Crystal record: Fe2OSe (R-3m)

Fe2OSe was derived from Mn2OSe (R-3m; itself made from MnSe by substitution) by replacing Mn by Fe.

How was it computed?
Structure relaxed by PBEsol in the program Quantum ESPRESSO. Also run on that structure: PBE+U (VASP; U = 3.5 eV on Cr d, U = 4.5 eV on Mn d, U = 4 eV on Fe d) and r2SCAN (VASP).

Computing times, on virtual CPUs of a shared server
Method | k-points | One run
PBEsol (Quantum ESPRESSO) | 13×13×13 | 2.1 min on 8 CPUs
PBE+U (VASP) | 13×13×13 | not given
r2SCAN (VASP) | 13×13×13 | not given
One run is the wall time to compute the 4-atom cell from scratch, at fixed geometry with those k-points, plus any analysis of its bands, orbitals and charges, which differs between methods.

A machine-learned potential finds that this structure, once disturbed, distorts and gains at least 53 meV per atom. The density of states is a broadened average over interpolated bands, and can be 20% or more from the value at the Fermi level itself. The Fermi velocity is from interpolated bands, which at times puts it 10 to 20% too low. The spins were started parallel, and another order may lie lower.

What does the calculation predict?
Property | PBEsol | PBE+U | r2SCAN
Formation energy (eV/atom) | −0.340 | n/a | n/a
Spin moment per atom (μB) | 1.59 | 1.85 | 1.85
Volume per atom (Å³) | 12.35 | n/a | n/a
Density of states at E_F (states/eV per atom) | 0.91 | 0.63 | 0.60
Mean Fermi velocity (10⁵ m/s) | 2.4 | 2.1 | 2.4

It has no band gap in PBEsol, and the states at the Fermi level are mainly Fe d. The machine-learned potential SevenNet-0 has no result, as it relaxes the crystal to another structure.

Where are the atoms?
Trigonal, R-3m (No. 166, hexagonal axes), with a = 3.277 Å, c = 15.937 Å
O 3a (0, 0, 0)
Fe 6c (0, 0, 0.2759)
Se 3b (0, 0, 1/2)